Computed properties of LiVOsGe (F-43m)

LiVOsGe was modelled from LiVOsSi (F-43m) by replacing Si by Ge.

How was it computed?
We optimised the atoms and lattice with plane-wave r2SCAN in VASP, keeping the symmetry. We then ran the hybrid HSE06 (VASP) on the result. For comparison we relaxed it with PBEsol (VASP).

Computing times, on virtual CPUs of a shared Intel Xeon server
Method | k-points | One run
r2SCAN (VASP) | 8×8×8 | not given
PBEsol (VASP) | 8×8×8 | not given
SCAN (GPAW) | 8×8×8 | 84 s on 2 CPUs
MS-PBEl (VASP) | 8×8×8 | not given
PBE0 (VASP) | 5×5×5 | not given
HSE06 (VASP) | 4×4×4 | not given
RPA@r2SCAN (VASP) | n/a | not given
One run is the wall time to compute the 4-atom cell from scratch, at fixed geometry with those k-points, plus any analysis of its bands, orbitals and charges, which differs between methods. Semilocal runs correct the energies, forces and stresses of HSE06 (VASP) for a coarse k-mesh, and a single run's time leaves them out. The RPA's time for a cell covers about twenty starts of its program, on the primitive cell and several k-meshes, which count as one run.

Spin-orbit coupling is left out of the properties listed below, though the crystal holds Os. The HSE06 k-mesh is coarse, which can put its gap about 0.05 eV off.

Where are the atoms?
{"space_group": "F-43m (No. 216)", "abc_angstrom": [5.936, 5.936, 5.936], "angles": [90, 90, 90], "sites": [["Li", "4a", 0, 0, 0], ["Ge", "4d", 0.25, 0.25, 0.75], ["V", "4c", 0.25, 0.25, 0.25], ["Os", "4b", 0, 0, 0.5]]}

What does the calculation predict?
Property | r2SCAN | HSE06 | PBEsol
Band gap (eV) | 0.39 | 0.88 | 0.10
Formation energy (eV/atom) | −0.398 | n/a | −0.331
Volume per atom (Å³) | 13.07 | n/a | 12.90
Bulk modulus (GPa) | n/a | n/a | 198
Harmonic-mean electron mass (m_e) | 0.592 | 0.541 | n/a
Harmonic-mean hole mass (m_e) | 0.55 | 0.49 | n/a

In r2SCAN the gap is indirect; the valence edge is mainly Os d and V d; the conduction edge is mainly V d. PBE0 typically makes a semiconductor's gap 0.5 eV too wide. The hybrid PBE0 in the program VASP disagrees on the band gap, giving 1.55 eV.

What is known of its stability?
At 0 K, PBEsol finds no imaginary vibration at the zone centre. The RPA's numerical error is about 5 meV per atom in a crystal with a clear gap and 15 in one without, or at times three times that, so it doesn't resolve smaller differences. In RPA@r2SCAN (VASP), at the r2SCAN geometry, this crystal's formation energy from the elements is −0.310 eV/atom.